Relaxed structures: Cu3Ge

Films of Cu3Ge were cut with (111) or (311) faces. Each has the bulk's composition, and bare surfaces. The in-plane lattice was held at the bulk's, and all atoms relaxed.

The (111) surface of Cu3Ge (Pm-3m), 14.8 Å film, relaxed in r2SCAN:
28
Lattice="5.195 0 0 -2.5975 4.499 0 0 0 25.6735" pbc="T T F"
Ge 2.597 1.5 6.337
Cu 0 1.484 6.514
Cu -1.312 3.757 6.514
Cu 1.312 3.757 6.514
Cu 1.315 0.759 8.607
Cu 3.88 0.759 8.607
Ge 0 2.999 8.563
Cu 2.597 2.981 8.607
Ge 0 0 10.701
Cu -1.297 2.25 10.724
Cu 1.297 2.25 10.724
Cu 0 4.497 10.724
Cu 0 1.5 12.837
Ge 2.597 1.5 12.837
Cu -1.299 3.749 12.837
Cu 1.299 3.749 12.837
Cu 1.297 0.749 14.95
Cu 3.898 0.749 14.95
Cu 2.597 3.001 14.95
Ge 0 2.999 14.973
Ge 0 0 17.11
Cu 2.597 0.018 17.066
Cu 1.315 2.24 17.066
Cu 3.88 2.24 17.066
Cu 0 1.515 19.16
Cu -1.285 3.741 19.16
Cu 1.285 3.741 19.16
Ge 2.597 1.5 19.336

The (111) surface of Cu3Ge (Pm-3m), 14.8 Å film, relaxed in PBEsol:
28
Lattice="5.1739 0 0 -2.587 4.4808 0 0 0 25.6735" pbc="T T F"
Ge 2.587 1.494 6.369
Cu 0 1.479 6.538
Cu -1.306 3.741 6.538
Cu 1.306 3.741 6.538
Cu 1.308 0.755 8.627
Cu 3.866 0.755 8.627
Ge 0 2.987 8.581
Cu 2.587 2.97 8.627
Ge 0 0 10.711
Cu -1.292 2.241 10.733
Cu 1.292 2.241 10.733
Cu 0 4.479 10.733
Cu 0 1.494 12.837
Ge 2.587 1.494 12.837
Cu -1.293 3.734 12.837
Cu 1.293 3.734 12.837
Cu 1.292 0.746 14.941
Cu 3.882 0.746 14.941
Cu 2.587 2.989 14.941
Ge 0 2.987 14.962
Cu 2.587 0.017 17.047
Cu 1.308 2.232 17.047
Cu 3.866 2.232 17.047
Ge 0 0 17.093
Cu 0 1.508 19.136
Cu -1.281 3.727 19.136
Cu 1.281 3.727 19.136
Ge 2.587 1.494 19.305

The (311) surface of Cu3Ge (Pm-3m), 11.0 Å film, relaxed in r2SCAN:
40
Lattice="5.195 0 0 -2.5975 8.6149 0 0 0 22.9278" pbc="T T F"
Ge 0 6.598 6.55
Cu 2.597 6.519 6.697
Cu 1.307 2.193 6.779
Cu 3.888 2.193 6.779
Ge 2.597 4.145 7.332
Cu 0 4.229 7.453
Cu -1.302 8.419 7.572
Cu 1.302 8.419 7.572
Ge 0 1.633 8.732
Cu 2.597 1.601 8.828
Cu -1.284 5.952 8.753
Cu 1.284 5.952 8.753
Cu 1.303 3.578 9.7
Cu 3.892 3.578 9.7
Ge 0 7.862 9.776
Cu 2.597 7.874 9.839
Cu 1.297 1.207 10.936
Cu 3.898 1.207 10.936
Ge 2.597 5.463 10.909
Cu 0 5.449 10.971
Ge 0 3.152 12.019
Cu 2.597 3.166 11.957
Cu -1.3 7.408 11.992
Cu 1.3 7.408 11.992
Cu 0 0.741 13.089
Ge 2.597 0.753 13.151
Cu -1.294 5.037 13.228
Cu 1.294 5.037 13.228
Cu 0 7.014 14.1
Cu 1.313 2.663 14.175
Cu 3.882 2.663 14.175
Ge 2.597 6.981 14.196
Cu 1.295 0.195 15.356
Cu 3.9 0.195 15.356
Cu 2.597 4.386 15.475
Ge 0 4.47 15.596
Cu -1.291 6.422 16.149
Cu 1.291 6.422 16.149
Cu 0 2.096 16.231
Ge 2.597 2.017 16.378

The (311) surface of Cu3Ge (Pm-3m), 11.0 Å film, relaxed in PBEsol:
40
Lattice="5.1739 0 0 -2.587 8.58 0 0 0 22.9278" pbc="T T F"
Ge 0 6.534 6.571
Cu 2.587 6.49 6.717
Cu 1.3 2.173 6.79
Cu 3.873 2.173 6.79
Ge 2.587 4.13 7.342
Cu 0 4.189 7.498
Cu -1.295 8.38 7.579
Cu 1.295 8.38 7.579
Ge 0 1.625 8.751
Cu 2.587 1.593 8.837
Cu -1.282 5.925 8.774
Cu 1.282 5.925 8.774
Cu 1.301 3.561 9.713
Cu 3.873 3.561 9.713
Ge 0 7.835 9.778
Cu 2.587 7.844 9.836
Cu 1.293 1.199 10.943
Cu 3.881 1.199 10.943
Ge 2.587 5.442 10.924
Cu 0 5.427 10.973
Ge 0 3.138 12.004
Cu 2.587 3.153 11.955
Cu -1.294 7.381 11.984
Cu 1.294 7.381 11.984
Cu 0 0.736 13.092
Ge 2.587 0.745 13.15
Cu -1.286 5.019 13.215
Cu 1.286 5.019 13.215
Cu 0 6.987 14.091
Cu 1.305 2.655 14.154
Cu 3.868 2.655 14.154
Ge 2.587 6.955 14.177
Cu 1.292 0.2 15.349
Cu 3.882 0.2 15.349
Cu 2.587 4.391 15.43
Ge 0 4.45 15.586
Cu -1.286 6.407 16.138
Cu 1.286 6.407 16.138
Cu 0 2.09 16.21
Ge 2.587 2.046 16.356
